Relaxed structures: CuSe2

Films of CuSe2 were cut with (0001), (10-10) or (11-20) faces. Each has the bulk's composition, and bare surfaces. The in-plane lattice was held at the bulk's, and all atoms relaxed.

CuSe2 (P63/mmc), relaxed in r2SCAN:
{"group": "P6_3/mmc", "cell": {"a": 3.838, "c": 9.744}, "sites": [["Cu", "2a", 0, 0, 0], ["Se", "4f", "1/3", "2/3", 0.129]]}

CuSe2 (P63/mmc), relaxed in PBEsol:
{"group": "P6_3/mmc", "cell": {"a": 3.789, "c": 9.701}, "sites": [["Cu", "2a", 0, 0, 0], ["Se", "4f", "1/3", "2/3", 0.1272]]}

CuSe2 (P63/mmc), relaxed in r2SCAN+rVV10:
{"group": "P6_3/mmc", "cell": {"a": 3.808, "c": 9.74}, "sites": [["Cu", "2a", 0, 0, 0], ["Se", "4f", "1/3", "2/3", 0.1291]]}

The (0001) surface of CuSe2 (P63/mmc), 9.7 Å film, relaxed in r2SCAN:
6
Lattice="3.8381 0 0 -1.9191 3.3239 0 0 0 20.318" pbc="T T F"
Se 1.919 1.108 6.465
Cu 0 0 7.618
Se 0 2.216 8.972
Se 0 2.216 11.346
Cu 0 0 12.7
Se 1.919 1.108 13.853

The (0001) surface of CuSe2 (P63/mmc), 9.7 Å film, relaxed in PBEsol:
6
Lattice="3.7888 0 0 -1.8944 3.2812 0 0 0 20.318" pbc="T T F"
Se 1.894 1.094 6.496
Cu 0 0 7.655
Se 0 2.187 8.951
Se 0 2.187 11.367
Cu 0 0 12.663
Se 1.894 1.094 13.822

The (0001) surface of CuSe2 (P63/mmc), 9.7 Å film, relaxed in r2SCAN+rVV10:
6
Lattice="3.8081 0 0 -1.904 3.2979 0 0 0 20.318" pbc="T T F"
Se 1.904 1.099 6.456
Cu 0 0 7.626
Se 0 2.199 8.971
Se 0 2.199 11.347
Cu 0 0 12.692
Se 1.904 1.099 13.862

The (10-10) surface of CuSe2 (P63/mmc), 9.8 Å film, relaxed in r2SCAN:
18
Lattice="3.8381 0 0 0 9.742 0 0 0 21.75" pbc="T T F"
Se 0 1.261 6.496
Se 0 3.61 6.496
Cu 1.919 0.271 7.651
Cu 1.919 4.6 7.651
Se 0 6.105 8.39
Se 0 8.508 8.39
Se 1.919 1.254 9.921
Se 1.919 3.617 9.921
Cu 0 0 10.875
Cu 0 4.871 10.875
Se 1.919 6.125 11.829
Se 1.919 8.488 11.829
Se 0 1.234 13.36
Se 0 3.637 13.36
Cu 1.919 5.142 14.099
Cu 1.919 9.471 14.099
Se 0 6.133 15.254
Se 0 8.481 15.254

The (10-10) surface of CuSe2 (P63/mmc), 9.8 Å film, relaxed in PBEsol:
18
Lattice="3.7888 0 0 0 9.7011 0 0 0 21.75" pbc="T T F"
Se 0 1.242 6.559
Se 0 3.608 6.559
Cu 1.894 0.262 7.695
Cu 1.894 4.588 7.695
Se 0 6.058 8.443
Se 0 8.494 8.443
Se 1.894 1.235 9.935
Se 1.894 3.615 9.935
Cu 0 0 10.875
Cu 0 4.851 10.875
Se 1.894 6.086 11.815
Se 1.894 8.466 11.815
Se 0 1.207 13.307
Se 0 3.644 13.307
Cu 1.894 5.113 14.055
Cu 1.894 9.439 14.055
Se 0 6.093 15.191
Se 0 8.459 15.191

The (10-10) surface of CuSe2 (P63/mmc), 9.8 Å film, relaxed in r2SCAN+rVV10:
18
Lattice="3.8081 0 0 0 9.741 0 0 0 21.75" pbc="T T F"
Se 0 1.261 6.519
Se 0 3.609 6.519
Cu 1.904 0.268 7.673
Cu 1.904 4.602 7.673
Se 0 6.103 8.416
Se 0 8.508 8.416
Se 1.904 1.256 9.928
Se 1.904 3.614 9.928
Cu 0 0 10.875
Cu 0 4.871 10.875
Se 1.904 6.127 11.822
Se 1.904 8.485 11.822
Se 0 1.233 13.334
Se 0 3.638 13.334
Cu 1.904 5.139 14.076
Cu 1.904 9.473 14.076
Se 0 6.132 15.231
Se 0 8.48 15.231

The (11-20) surface of CuSe2 (P63/mmc), 9.5 Å film, relaxed in r2SCAN:
30
Lattice="9.742 0 0 0 6.6479 0 0 0 20.5777" pbc="T T F"
Se 6.125 1.352 6.4
Se 8.488 1.352 6.4
Se 1.254 5.296 6.4
Se 3.617 5.296 6.4
Cu 0 3.324 6.788
Cu 4.871 3.324 6.788
Cu 0 0 8.242
Cu 4.871 0 8.242
Se 1.259 2.065 8.414
Se 3.612 2.065 8.414
Se 6.13 4.583 8.414
Se 8.483 4.583 8.414
Se 6.15 1.141 10.289
Se 8.463 1.141 10.289
Cu 0 3.324 10.289
Cu 4.871 3.324 10.289
Se 1.279 5.506 10.289
Se 3.592 5.506 10.289
Se 1.259 2.065 12.164
Se 3.612 2.065 12.164
Se 6.13 4.583 12.164
Se 8.483 4.583 12.164
Cu 0 0 12.336
Cu 4.871 0 12.336
Cu 0 3.324 13.79
Cu 4.871 3.324 13.79
Se 6.125 1.352 14.177
Se 8.488 1.352 14.177
Se 1.254 5.296 14.177
Se 3.617 5.296 14.177

The (11-20) surface of CuSe2 (P63/mmc), 9.5 Å film, relaxed in PBEsol:
30
Lattice="9.7011 0 0 0 6.5624 0 0 0 20.5777" pbc="T T F"
Se 6.083 1.307 6.473
Se 8.468 1.307 6.473
Se 1.233 5.255 6.473
Se 3.618 5.255 6.473
Cu 0 3.281 6.807
Cu 4.851 3.281 6.807
Cu 0 0 8.29
Cu 4.851 0 8.29
Se 1.241 2.059 8.451
Se 3.61 2.059 8.451
Se 6.091 4.504 8.451
Se 8.46 4.504 8.451
Se 6.108 1.102 10.289
Se 8.444 1.102 10.289
Cu 0 3.281 10.289
Cu 4.851 3.281 10.289
Se 1.257 5.46 10.289
Se 3.593 5.46 10.289
Se 1.241 2.059 12.126
Se 3.61 2.059 12.126
Se 6.091 4.504 12.126
Se 8.46 4.504 12.126
Cu 0 0 12.288
Cu 4.851 0 12.288
Cu 0 3.281 13.771
Cu 4.851 3.281 13.771
Se 6.083 1.307 14.105
Se 8.468 1.307 14.105
Se 1.233 5.255 14.105
Se 3.618 5.255 14.105

The (11-20) surface of CuSe2 (P63/mmc), 9.5 Å film, relaxed in r2SCAN+rVV10:
30
Lattice="9.741 0 0 0 6.5958 0 0 0 20.5777" pbc="T T F"
Se 6.124 1.325 6.427
Se 8.488 1.325 6.427
Se 1.253 5.271 6.427
Se 3.617 5.271 6.427
Cu 0 3.298 6.794
Cu 4.871 3.298 6.794
Cu 0 0 8.268
Cu 4.871 0 8.268
Se 1.261 2.061 8.428
Se 3.609 2.061 8.428
Se 6.132 4.535 8.428
Se 8.48 4.535 8.428
Se 6.149 1.12 10.289
Se 8.462 1.12 10.289
Cu 0 3.298 10.289
Cu 4.871 3.298 10.289
Se 1.279 5.476 10.289
Se 3.592 5.476 10.289
Se 1.261 2.061 12.149
Se 3.609 2.061 12.149
Se 6.132 4.535 12.149
Se 8.48 4.535 12.149
Cu 0 0 12.31
Cu 4.871 0 12.31
Cu 0 3.298 13.784
Cu 4.871 3.298 13.784
Se 6.124 1.325 14.151
Se 8.488 1.325 14.151
Se 1.253 5.271 14.151
Se 3.617 5.271 14.151
